Relaxed structures: Ti2Pd

Biaxial strain was applied to Ti2Pd in the (001) plane. Positive strain is tensile. The atoms and the rest of the lattice relaxed, so that the only stress is the imposed one.

Ti2Pd (I4/mmm), relaxed in revPBE (VASP):
{"group": "I4/mmm", "cell": {"a": 3.139, "c": 10.044}, "sites": [["Pd", "2a", 0, 0, 0], ["Ti", "4e", 0, 0, 0.3356]]}

Ti2Pd (I4/mmm), -1.5% biaxial strain in the (001) plane, relaxed in PBEsol (our DFT code):
{"group": "I4/mmm", "cell": {"a": 3.041, "c": 10.005}, "sites": [["Pd", "2a", 0, 0, 0], ["Ti", "4e", 0, 0, 0.3358]]}

Ti2Pd (I4/mmm), -1.5% biaxial strain in the (001) plane, relaxed in revPBE (VASP):
{"group": "I4/mmm", "cell": {"a": 3.092, "c": 10.275}, "sites": [["Pd", "2a", 0, 0, 0], ["Ti", "4e", 0, 0, 0.3356]]}

Ti2Pd (I4/mmm), -0.75% biaxial strain in the (001) plane, relaxed in PBEsol (our DFT code):
{"group": "I4/mmm", "cell": {"a": 3.064, "c": 9.889}, "sites": [["Pd", "2a", 0, 0, 0], ["Ti", "4e", 0, 0, 0.3358]]}

Ti2Pd (I4/mmm), -0.75% biaxial strain in the (001) plane, relaxed in revPBE (VASP):
{"group": "I4/mmm", "cell": {"a": 3.115, "c": 10.151}, "sites": [["Pd", "2a", 0, 0, 0], ["Ti", "4e", 0, 0, 0.3356]]}

Ti2Pd (I4/mmm), +0.75% biaxial strain in the (001) plane, relaxed in PBEsol (our DFT code):
{"group": "I4/mmm", "cell": {"a": 3.111, "c": 9.696}, "sites": [["Pd", "2a", 0, 0, 0], ["Ti", "4e", 0, 0, 0.3358]]}

Ti2Pd (I4/mmm), +0.75% biaxial strain in the (001) plane, relaxed in revPBE (VASP):
{"group": "I4/mmm", "cell": {"a": 3.162, "c": 9.948}, "sites": [["Pd", "2a", 0, 0, 0], ["Ti", "4e", 0, 0, 0.3356]]}

Ti2Pd (I4/mmm), +1.5% biaxial strain in the (001) plane, relaxed in PBEsol (our DFT code):
{"group": "I4/mmm", "cell": {"a": 3.134, "c": 9.613}, "sites": [["Pd", "2a", 0, 0, 0], ["Ti", "4e", 0, 0, 0.3358]]}

Ti2Pd (I4/mmm), +1.5% biaxial strain in the (001) plane, relaxed in revPBE (VASP):
{"group": "I4/mmm", "cell": {"a": 3.186, "c": 9.862}, "sites": [["Pd", "2a", 0, 0, 0], ["Ti", "4e", 0, 0, 0.3356]]}

Ti2Pd (I4/mmm), +1.5% biaxial strain in the (001) plane, relaxed in r2SCAN (our DFT code):
{"group": "I4/mmm", "cell": {"a": 3.15, "c": 9.746}, "sites": [["Pd", "2a", 0, 0, 0], ["Ti", "4e", 0, 0, 0.3359]]}

Ti2Pd (I4/mmm), +1.5% biaxial strain in the (001) plane, other dimensions held, relaxed in PBEsol (our DFT code):
{"group": "I4/mmm", "cell": {"a": 3.134, "c": 9.787}, "sites": [["Pd", "2a", 0, 0, 0], ["Ti", "4e", 0, 0, 0.336]]}

Ti2Pd (I4/mmm), +1.5% biaxial strain in the (001) plane, other dimensions held, relaxed in revPBE (VASP):
{"group": "I4/mmm", "cell": {"a": 3.186, "c": 10.044}, "sites": [["Pd", "2a", 0, 0, 0], ["Ti", "4e", 0, 0, 0.3357]]}
